Computed properties of Nb4Ga3Al (Pmmm)

This crystal was derived from Ti4Ga3Al (Pmmm; itself made from TiGa by substitution) by replacing Ti by Nb.

PBEsol: plane-wave DFT (Quantum ESPRESSO), gave the structure
MACE-MPA-0: machine-learned potential, relaxed for itself
rSCAN: meta-GGA DFT (VASP), at the PBEsol geometry

Computing times, on virtual CPUs of a shared server
Method | k-points | One run
PBEsol (Quantum ESPRESSO) | 14×7×5 | 2.1 min on 8 CPUs
rSCAN (VASP) | 14×7×5 | not given
MACE-MPA-0 | n/a | under 1 s on 1 CPU
One run is the wall time to compute the 8-atom cell from scratch, at fixed geometry with those k-points, plus any analysis of its bands, orbitals and charges, which differs between methods.

A machine-learned potential finds that this structure, once disturbed, distorts and gains at least 8 meV per atom. The density of states is a broadened average over interpolated bands, and can be 20% or more from the value at the Fermi level itself.

The crystal is orthorhombic (Pmmm). Its primitive cell in fractional coordinates:
a, b, c = 2.804, 5.603, 8.199 Å; α, β, γ = 90°, 90°, 90°
Al 0 0 0
Nb 0.5 0.2497 0.2508
Nb 0.5 0.2497 0.7492
Nb 0.5 0.7503 0.2508
Nb 0.5 0.7503 0.7492
Ga 0 0 0.5
Ga 0 0.5 0
Ga 0 0.5 0.5

Property | Method and value
Formation energy (eV/atom) | PBEsol gives −0.276, MACE-MPA-0 gives −0.269
Volume per atom (Å³) | PBEsol gives 16.10, MACE-MPA-0 gives 16.69
Bulk modulus (GPa) | MACE-MPA-0 gives 173
Density of states at E_F (states/eV per atom) | PBEsol gives 0.54, rSCAN gives 0.45

It has no band gap in PBEsol, and the states at the Fermi level are mainly Nb d.

At 0 K, MACE-MPA-0 finds no imaginary vibration in a supercell of 64 atoms.